Crystal record: SrPbO3 (P63mc)

The starting structure is that of BaMnO3 (P6_3mc), with Mn replaced by Pb and Ba replaced by Sr.

How was it computed?
The geometry is from r2SCAN (our DFT code, 500 eV cutoff) under symmetry constraints. Single-point runs followed with the hybrid HSE06@PBE (GPAW). Values from PBE (Quantum ESPRESSO) follow a separate relaxation.

Computing times, on virtual CPUs of a shared Intel Xeon (Granite Rapids) server
Method | k-points | One run
r2SCAN (our DFT code) | 5×5×4 | 42 s on 1 CPU
r2SCAN (VASP) | 5×5×4 | not given
PBE (Quantum ESPRESSO) | 5×5×4 | not given
mBJ (VASP) | 5×5×4 | not given
HSE06@PBE (GPAW) | 3×3×3 | not given
One run is the wall time to compute the 10-atom cell from scratch, at fixed geometry with those k-points, plus any analysis of its bands, orbitals and charges, which differs between methods.

A machine-learned potential finds that this structure, once disturbed, distorts and gains at least 117 meV per atom. Spin-orbit coupling is left out of the properties listed below, though the crystal holds Pb.

What does the calculation predict?
Property | r2SCAN | HSE06@PBE | PBE
Band gap (eV) | 1.88 | 2.90 | 1.32
Formation energy (eV/atom) | −1.647 | n/a | −1.496
Volume per atom (Å³) | 18.60 | n/a | 20.08
Harmonic-mean electron mass (m_e) | 0.415 | n/a | n/a
Harmonic-mean hole mass (m_e) | 2.19 | n/a | n/a

In r2SCAN the gap is direct; the valence edge is mainly O p; the conduction edge is mainly O p and Pb s. mBJ in the program VASP disagrees on the harmonic-mean electron mass, giving 0.709 m_e.

What is known of its stability?
At 0 K, the machine-learned potential MACE-MPA-0 finds it unstable against strain.

Where are the atoms?
The crystal is hexagonal (P63mc). Its primitive cell in POSCAR format:
SrPbO3
1.0
6.0794 0 0
-3.0397 5.265 0
0 0 5.8111
O Sr Pb
6 2 2
Direct
0.1559 0.8441 0.6711
0.1559 0.3118 0.6711
0.6882 0.8441 0.6711
0.8441 0.1559 0.1711
0.8441 0.6882 0.1711
0.3118 0.1559 0.1711
0.6667 0.3333 0.9094
0.3333 0.6667 0.4094
0 0 0.4234
0 0 0.9234

Sr has 3 O at 2.41 Å; Pb has 6 O at 2.18 to 2.20 Å.